Relaxed structures: Ga

Shear strain was applied to pure Ga between [010] and [001]. The strain is the decrease of the right angle between them, in hundredths of a radian. Only the atoms relaxed in the strained cells.

Ga (Cmce), +1.8% shear strain between [010] and [001], relaxed in PBEsol (our DFT code):
{"group": "C2/m", "cell": {"a": 7.577, "b": 4.51, "c": 4.467, "beta": 91.03}, "sites": [["Ga", "4i", 0.1552, 0.5, 0.4138], ["Ga", "4i", 0.1569, 0, 0.0824]]}

Ga (Cmce), +1.8% shear strain between [010] and [001], relaxed in PBE (GPAW):
{"group": "C2/m", "cell": {"a": 7.76, "b": 4.628, "c": 4.576, "beta": 91.03}, "sites": [["Ga", "4i", 0.1555, 0.5, 0.4154], ["Ga", "4i", 0.1571, 0, 0.0808]]}

Ga (Cmce), +1.8% shear strain between [010] and [001], relaxed in r2SCAN (our DFT code):
{"group": "C2/m", "cell": {"a": 7.594, "b": 4.446, "c": 4.548, "beta": 91.03}, "sites": [["Ga", "4i", 0.1552, 0.5, 0.4146], ["Ga", "4i", 0.1565, 0, 0.0829]]}

Ga (Cmce), +1.8% shear strain between [010] and [001], relaxed in LDA (CP2K):
{"group": "C2/m", "cell": {"a": 7.481, "b": 4.48, "c": 4.425, "beta": 91.03}, "sites": [["Ga", "4i", 0.1553, 0.5, 0.4107], ["Ga", "4i", 0.157, 0, 0.0858]]}

Ga (Cmce), +3.6% shear strain between [010] and [001], relaxed in PBEsol (our DFT code):
{"group": "C2/m", "cell": {"a": 7.578, "b": 4.51, "c": 4.468, "beta": 92.06}, "sites": [["Ga", "4i", 0.1543, 0.5, 0.4117], ["Ga", "4i", 0.1577, 0, 0.0807]]}

Ga (Cmce), +3.6% shear strain between [010] and [001], relaxed in PBE (GPAW):
{"group": "C2/m", "cell": {"a": 7.761, "b": 4.628, "c": 4.576, "beta": 92.06}, "sites": [["Ga", "4i", 0.1547, 0.5, 0.4134], ["Ga", "4i", 0.1579, 0, 0.0791]]}

Ga (Cmce), +3.6% shear strain between [010] and [001], relaxed in r2SCAN (our DFT code):
{"group": "C2/m", "cell": {"a": 7.594, "b": 4.446, "c": 4.548, "beta": 92.06}, "sites": [["Ga", "4i", 0.1545, 0.5, 0.4132], ["Ga", "4i", 0.1571, 0, 0.0817]]}

Ga (Cmce), +3.6% shear strain between [010] and [001], relaxed in LDA (CP2K):
{"group": "C2/m", "cell": {"a": 7.482, "b": 4.48, "c": 4.425, "beta": 92.06}, "sites": [["Ga", "4i", 0.1544, 0.5, 0.409], ["Ga", "4i", 0.1578, 0, 0.0839]]}

Ga (Cmce), +5.4% shear strain between [010] and [001], relaxed in PBEsol (our DFT code):
{"group": "C2/m", "cell": {"a": 7.58, "b": 4.51, "c": 4.469, "beta": 93.09}, "sites": [["Ga", "4i", 0.1534, 0.5, 0.4095], ["Ga", "4i", 0.1585, 0, 0.079]]}

Ga (Cmce), +5.4% shear strain between [010] and [001], relaxed in PBE (GPAW):
{"group": "C2/m", "cell": {"a": 7.762, "b": 4.628, "c": 4.577, "beta": 93.09}, "sites": [["Ga", "4i", 0.1539, 0.5, 0.4114], ["Ga", "4i", 0.1587, 0, 0.0776]]}

Ga (Cmce), +5.4% shear strain between [010] and [001], relaxed in r2SCAN (our DFT code):
{"group": "C2/m", "cell": {"a": 7.596, "b": 4.446, "c": 4.549, "beta": 93.09}, "sites": [["Ga", "4i", 0.1538, 0.5, 0.4116], ["Ga", "4i", 0.1578, 0, 0.0806]]}

Ga (Cmce), +5.4% shear strain between [010] and [001], relaxed in LDA (CP2K):
{"group": "C2/m", "cell": {"a": 7.484, "b": 4.48, "c": 4.426, "beta": 93.09}, "sites": [["Ga", "4i", 0.1536, 0.5, 0.4072], ["Ga", "4i", 0.1586, 0, 0.082]]}
